Relaxed structures: InGaPSb

One point defect at a time was put into InGaPSb: P vacancy; In-on-Sb antisite; O interstitial. The perfect cell has 36 atoms. Its lattice was held, and the atoms relaxed.

InGaPSb (P3m1), relaxed in PBE (VASP):
{"group": "P3m1", "cell": {"a": 4.274, "c": 7.169}, "sites": [["Ga", "1c", "2/3", "1/3", 0.4659], ["In", "1b", "1/3", "2/3", 0.0161], ["P", "1b", "1/3", "2/3", 0.3754], ["Sb", "1c", "2/3", "1/3", 0.8425]]}

A neutral P vacancy in InGaPSb (P3m1), 36-atom cell, relaxed in PBE (VASP):
{"group": "R3m", "cell": {"a": 12.821, "c": 21.507}, "sites": [["Ga", "9b", 0.0962, 0.5481, 0.9638], ["Ga", "9b", 0.1096, 0.2192, 0.6216], ["Ga", "9b", 0.1104, 0.5552, 0.6265], ["In", "3a", 0, 0, 0.1106], ["In", "3a", 0, 0, 0.3263], ["In", "3a", 0, 0, 0.7769], ["In", "18c", 0.0053, 0.3272, 0.4425], ["P", "3a", 0, 0, 0.6578], ["P", "3a", 0, 0, 0.9905], ["P", "18c", 0.0031, 0.3411, 0.3222], ["Sb", "9b", 0.0857, 0.1713, 0.4946], ["Sb", "9b", 0.1061, 0.553, 0.836], ["Sb", "9b", 0.1082, 0.5541, 0.5008]]}

A neutral In-on-Sb antisite in InGaPSb (P3m1), 36-atom cell, relaxed in PBE (VASP):
{"group": "R3m", "cell": {"a": 12.821, "c": 21.507}, "sites": [["Ga", "3a", 0, 0, 0.0605], ["Ga", "3a", 0, 0, 0.4064], ["Ga", "3a", 0, 0, 0.7345], ["Ga", "18c", 0.0039, 0.3364, 0.0667], ["In", "3a", 0, 0, 0.2863], ["In", "9b", 0.2051, 0.1026, 0.2096], ["In", "9b", 0.2199, 0.4398, 0.5502], ["In", "9b", 0.2208, 0.4415, 0.2222], ["P", "9b", 0.2213, 0.4427, 0.4303], ["P", "9b", 0.2218, 0.4436, 0.1024], ["P", "9b", 0.222, 0.4439, 0.7581], ["Sb", "3a", 0, 0, 0.61], ["Sb", "3a", 0, 0, 0.9362], ["Sb", "18c", 0.0116, 0.3388, 0.9413]]}

A neutral O interstitial in InGaPSb (P3m1), 36-atom cell, relaxed in PBE (VASP):
37
Lattice="7.4022 0 -7.169 -3.7011 -6.4105 -7.1689 -3.7011 6.4106 -7.169" pbc="T T T"
Ga 1.253 -2.103 -17.677
Ga -2.485 -0.038 -17.673
Ga 1.225 2.121 -17.672
In 2.506 -4.4 -14.48
In -1.362 -2.167 -14.48
In -4.971 -0.063 -14.46
In 2.44 4.157 -14.471
In 2.391 -0.133 -14.381
In -1.283 2.12 -14.444
Sb 1.113 -2.346 -13.321
Sb -2.51 -0.012 -13.196
Sb 1.187 2.05 -13.198
Ga 0.992 -2.556 -10.666
Ga -2.491 -4.308 -10.504
O 1.939 -0.916 -10.489
Ga -2.477 -0.015 -10.503
Ga 5.041 0.104 -10.508
Ga 1.27 2.28 -10.508
Ga -2.481 4.251 -10.525
P -1.225 2.132 -9.872
P 2.462 4.332 -9.866
P 2.425 -4.392 -9.848
P -1.315 -2.232 -9.848
P -4.938 -0.005 -9.807
P 2.649 0.315 -9.787
In -1.224 -2.188 -7.275
In -1.321 2.054 -7.302
In 2.515 0.083 -7.217
Sb 1.255 -2.101 -6.073
Sb -2.457 -4.316 -6.027
Sb -2.52 -0.084 -6.029
Sb 4.976 -0.098 -6.016
Sb 1.128 2.124 -6.016
Sb -2.5 4.218 -6.037
P -1.242 -2.132 -2.703
P 2.449 -0.033 -2.701
P -1.181 2.161 -2.697
